Relaxed structures: Cs2BaZn2Se4

In Cs2BaZn2Se4, every Se atom was replaced by S or Te. Each began in the structure of Cs2BaZn2Se4, and the atoms and the lattice relaxed within its symmetry.

Cs2BaZn2Se4 (C2/m), relaxed in PBEsol (GPAW):
{"group": "C2/m", "cell": {"a": 16.862, "b": 4.293, "c": 8.612, "beta": 112.2}, "sites": [["Ba", "2a", 0, 0, 0], ["Cs", "4i", 0.1286, 0, 0.5528], ["Se", "4i", 0.0302, 0.5, 0.7543], ["Se", "4i", 0.2095, 0, 0.1454], ["Zn", "4i", 0.1721, 0.5, 0.9649]]}

Cs2BaZn2Se4 (C2/m), relaxed in BEEF-vdW (VASP):
{"group": "C2/m", "cell": {"a": 17.262, "b": 4.45, "c": 8.787, "beta": 110.96}, "sites": [["Ba", "2a", 0, 0, 0], ["Cs", "4i", 0.1302, 0, 0.5491], ["Se", "4i", 0.0322, 0.5, 0.7602], ["Se", "4i", 0.2083, 0, 0.1459], ["Zn", "4i", 0.1724, 0.5, 0.9636]]}

Cs2BaZn2Te4 (C2/m), relaxed in BEEF-vdW (VASP):
{"group": "C2/m", "cell": {"a": 18.27, "b": 4.726, "c": 9.284, "beta": 110.32}, "sites": [["Ba", "2a", 0, 0, 0], ["Cs", "4i", 0.131, 0, 0.5488], ["Te", "4i", 0.0296, 0.5, 0.754], ["Te", "4i", 0.2083, 0, 0.153], ["Zn", "4i", 0.1704, 0.5, 0.9668]]}

Cs2BaZn2Te4 (C2/m), relaxed in r2SCAN (GPAW):
{"group": "C2/m", "cell": {"a": 18.069, "b": 4.627, "c": 9.234, "beta": 111.27}, "sites": [["Ba", "2a", 0, 0, 0], ["Cs", "4i", 0.1298, 0, 0.5488], ["Te", "4i", 0.0302, 0.5, 0.7529], ["Te", "4i", 0.2093, 0, 0.1498], ["Zn", "4i", 0.171, 0.5, 0.9661]]}

Cs2BaZn2S4 (C2/m), held on the lattice of Cs2BaZn2Se4, relaxed in PBEsol (GPAW):
{"group": "C2/m", "cell": {"a": 16.862, "b": 4.294, "c": 8.612, "beta": 112.2}, "sites": [["Ba", "2a", 0, 0, 0], ["Cs", "4i", 0.1272, 0, 0.574], ["S", "4i", 0.0356, 0.5, 0.7722], ["S", "4i", 0.2086, 0, 0.1262], ["Zn", "4i", 0.1736, 0.5, 0.9636]]}
